Relaxed structures: Nb4ZnSnC2

In Nb4ZnSnC2, one Zn atom in 4 was replaced by Li, Cu or Cd. All runs used one cell of 32 atoms, in which the atoms and the lattice relaxed.

Nb4ZnSnC2 (P-6m2), relaxed in HSE06:
{"group": "P-6m2", "cell": {"a": 3.177, "c": 13.79}, "sites": [["C", "2h", "1/3", "2/3", 0.244], ["Nb", "2g", 0, 0, 0.3306], ["Nb", "2i", "2/3", "1/3", 0.1618], ["Sn", "1f", "2/3", "1/3", 0.5], ["Zn", "1a", 0, 0, 0]]}

Nb4ZnSnC2 (P-6m2), relaxed in HSE03:
{"group": "P-6m2", "cell": {"a": 3.179, "c": 13.805}, "sites": [["C", "2i", "2/3", "1/3", 0.244], ["Nb", "2g", 0, 0, 0.3305], ["Nb", "2h", "1/3", "2/3", 0.1618], ["Sn", "1d", "1/3", "2/3", 0.5], ["Zn", "1a", 0, 0, 0]]}

Li substituting for Zn in Nb4ZnSnC2 (P-6m2), 1 in 4, relaxed in r2SCAN:
{"group": "P-6m2", "cell": {"a": 6.394, "c": 13.819}, "sites": [["C", "2i", "2/3", "1/3", 0.2422], ["C", "6n", 0.165, 0.3299, 0.2439], ["Li", "1c", "1/3", "2/3", 0], ["Nb", "2g", 0, 0, 0.1582], ["Nb", "2h", "1/3", "2/3", 0.3304], ["Nb", "6n", 0.001, 0.5005, 0.1622], ["Nb", "6n", 0.3331, 0.1666, 0.3308], ["Sn", "1b", 0, 0, 0.5], ["Sn", "3k", 0.0015, 0.5007, 0.5], ["Zn", "3j", 0.3426, 0.1713, 0]]}

Li substituting for Zn in Nb4ZnSnC2 (P-6m2), 1 in 4, relaxed in PBEsol:
{"group": "P-6m2", "cell": {"a": 6.345, "c": 13.73}, "sites": [["C", "2i", "2/3", "1/3", 0.2424], ["C", "6n", 0.1655, 0.3309, 0.2436], ["Li", "1c", "1/3", "2/3", 0], ["Nb", "2g", 0, 0, 0.1584], ["Nb", "2h", "1/3", "2/3", 0.3301], ["Nb", "6n", 0.0002, 0.5001, 0.1616], ["Nb", "6n", 0.3329, 0.1665, 0.3306], ["Sn", "1b", 0, 0, 0.5], ["Sn", "3k", 0.0011, 0.5005, 0.5], ["Zn", "3j", 0.3394, 0.1697, 0]]}

Li substituting for Zn in Nb4ZnSnC2 (P-6m2), 1 in 4, relaxed in HSE06:
{"group": "P-6m2", "cell": {"a": 6.362, "c": 13.833}, "sites": [["C", "2i", "2/3", "1/3", 0.2437], ["C", "6n", 0.1651, 0.3303, 0.2454], ["Li", "1c", "1/3", "2/3", 0], ["Nb", "2g", 0, 0, 0.1615], ["Nb", "2h", "1/3", "2/3", 0.3311], ["Nb", "6n", 0.0012, 0.5006, 0.1647], ["Nb", "6n", 0.3334, 0.1667, 0.3314], ["Sn", "1b", 0, 0, 0.5], ["Sn", "3k", 0.0015, 0.5008, 0.5], ["Zn", "3j", 0.3354, 0.1677, 0]]}

Li substituting for Zn in Nb4ZnSnC2 (P-6m2), 1 in 4, relaxed in HSE03:
{"group": "P-6m2", "cell": {"a": 6.365, "c": 13.849}, "sites": [["C", "2i", "2/3", "1/3", 0.2437], ["C", "6n", 0.1653, 0.3305, 0.2453], ["Li", "1c", "1/3", "2/3", 0], ["Nb", "2g", 0, 0, 0.1615], ["Nb", "2h", "1/3", "2/3", 0.331], ["Nb", "6n", 0.0011, 0.5005, 0.1646], ["Nb", "6n", 0.3333, 0.1667, 0.3313], ["Sn", "1b", 0, 0, 0.5], ["Sn", "3k", 0.0014, 0.5007, 0.5], ["Zn", "3j", 0.3356, 0.1678, 0]]}

Cu substituting for Zn in Nb4ZnSnC2 (P-6m2), 1 in 4, relaxed in r2SCAN:
{"group": "P-6m2", "cell": {"a": 6.393, "c": 13.693}, "sites": [["C", "2i", "2/3", "1/3", 0.2398], ["C", "6n", 0.1667, 0.3334, 0.2415], ["Cu", "1c", "1/3", "2/3", 0], ["Nb", "2g", 0, 0, 0.1589], ["Nb", "2h", "1/3", "2/3", 0.3288], ["Nb", "6n", 0.0019, 0.5009, 0.1572], ["Nb", "6n", 0.3343, 0.1672, 0.329], ["Sn", "1b", 0, 0, 0.5], ["Sn", "3k", 0.0003, 0.5001, 0.5], ["Zn", "3j", 0.3211, 0.1606, 0]]}

Cu substituting for Zn in Nb4ZnSnC2 (P-6m2), 1 in 4, relaxed in PBEsol:
{"group": "P-6m2", "cell": {"a": 6.343, "c": 13.611}, "sites": [["C", "2i", "2/3", "1/3", 0.2399], ["C", "6n", 0.1666, 0.3333, 0.2414], ["Cu", "1c", "1/3", "2/3", 0], ["Nb", "2g", 0, 0, 0.1584], ["Nb", "2h", "1/3", "2/3", 0.3287], ["Nb", "6n", 0.0018, 0.5009, 0.157], ["Nb", "6n", 0.3341, 0.1671, 0.3289], ["Sn", "1b", 0, 0, 0.5], ["Sn", "3k", 0.0003, 0.5001, 0.5], ["Zn", "3j", 0.3243, 0.1621, 0]]}

Cu substituting for Zn in Nb4ZnSnC2 (P-6m2), 1 in 4, relaxed in HSE06:
{"group": "P-6m2", "cell": {"a": 6.359, "c": 13.725}, "sites": [["C", "2i", "2/3", "1/3", 0.2419], ["C", "6n", 0.1663, 0.3325, 0.2433], ["Cu", "1c", "1/3", "2/3", 0], ["Nb", "2g", 0, 0, 0.161], ["Nb", "2h", "1/3", "2/3", 0.3297], ["Nb", "6n", 0.0019, 0.5009, 0.1608], ["Nb", "6n", 0.3339, 0.1669, 0.3299], ["Sn", "1b", 0, 0, 0.5], ["Sn", "3k", 0.0007, 0.5003, 0.5], ["Zn", "3j", 0.3265, 0.1633, 0]]}

Cu substituting for Zn in Nb4ZnSnC2 (P-6m2), 1 in 4, relaxed in HSE03:
{"group": "P-6m2", "cell": {"a": 6.363, "c": 13.738}, "sites": [["C", "2i", "2/3", "1/3", 0.2418], ["C", "6n", 0.1663, 0.3327, 0.2432], ["Cu", "1c", "1/3", "2/3", 0], ["Nb", "2g", 0, 0, 0.1611], ["Nb", "2h", "1/3", "2/3", 0.3296], ["Nb", "6n", 0.0018, 0.5009, 0.1606], ["Nb", "6n", 0.334, 0.167, 0.3298], ["Sn", "1b", 0, 0, 0.5], ["Sn", "3k", 0.0005, 0.5003, 0.5], ["Zn", "3j", 0.3267, 0.1633, 0]]}

Cd substituting for Zn in Nb4ZnSnC2 (P-6m2), 1 in 4, relaxed in r2SCAN:
{"group": "P-6m2", "cell": {"a": 6.396, "c": 13.899}, "sites": [["C", "2i", "2/3", "1/3", 0.2463], ["C", "6n", 0.1658, 0.3317, 0.2447], ["Cd", "1c", "1/3", "2/3", 0], ["Nb", "2g", 0, 0, 0.1605], ["Nb", "2h", "1/3", "2/3", 0.3311], ["Nb", "6n", 0.332, 0.166, 0.3316], ["Nb", "6n", 0.5013, 0.0026, 0.1638], ["Sn", "1b", 0, 0, 0.5], ["Sn", "3k", 0.0007, 0.5004, 0.5], ["Zn", "3j", 0.3395, 0.1698, 0]]}

Cd substituting for Zn in Nb4ZnSnC2 (P-6m2), 1 in 4, relaxed in PBEsol:
{"group": "P-6m2", "cell": {"a": 6.346, "c": 13.812}, "sites": [["C", "2i", "2/3", "1/3", 0.2462], ["C", "6n", 0.166, 0.3321, 0.2446], ["Cd", "1c", "1/3", "2/3", 0], ["Nb", "2g", 0, 0, 0.1604], ["Nb", "2h", "1/3", "2/3", 0.331], ["Nb", "6n", 0.3321, 0.166, 0.3315], ["Nb", "6n", 0.5013, 0.0026, 0.1632], ["Sn", "1b", 0, 0, 0.5], ["Sn", "3k", 0.0006, 0.5003, 0.5], ["Zn", "3j", 0.3381, 0.1691, 0]]}

Cd substituting for Zn in Nb4ZnSnC2 (P-6m2), 1 in 4, relaxed in HSE06:
{"group": "P-6m2", "cell": {"a": 6.365, "c": 13.905}, "sites": [["C", "2i", "2/3", "1/3", 0.2477], ["C", "6n", 0.1659, 0.3318, 0.2461], ["Cd", "1c", "1/3", "2/3", 0], ["Nb", "2g", 0, 0, 0.1632], ["Nb", "2h", "1/3", "2/3", 0.3317], ["Nb", "6n", 0.3319, 0.166, 0.3323], ["Nb", "6n", 0.5012, 0.0024, 0.1662], ["Sn", "1b", 0, 0, 0.5], ["Sn", "3k", 0.0008, 0.5004, 0.5], ["Zn", "3j", 0.3357, 0.1679, 0]]}

Cd substituting for Zn in Nb4ZnSnC2 (P-6m2), 1 in 4, relaxed in HSE03:
{"group": "P-6m2", "cell": {"a": 6.368, "c": 13.923}, "sites": [["C", "2i", "2/3", "1/3", 0.2476], ["C", "6n", 0.166, 0.3319, 0.2461], ["Cd", "1c", "1/3", "2/3", 0], ["Nb", "2g", 0, 0, 0.1633], ["Nb", "2h", "1/3", "2/3", 0.3316], ["Nb", "6n", 0.3321, 0.166, 0.3321], ["Nb", "6n", 0.5012, 0.0024, 0.1661], ["Sn", "1b", 0, 0, 0.5], ["Sn", "3k", 0.0007, 0.5004, 0.5], ["Zn", "3j", 0.3359, 0.168, 0]]}
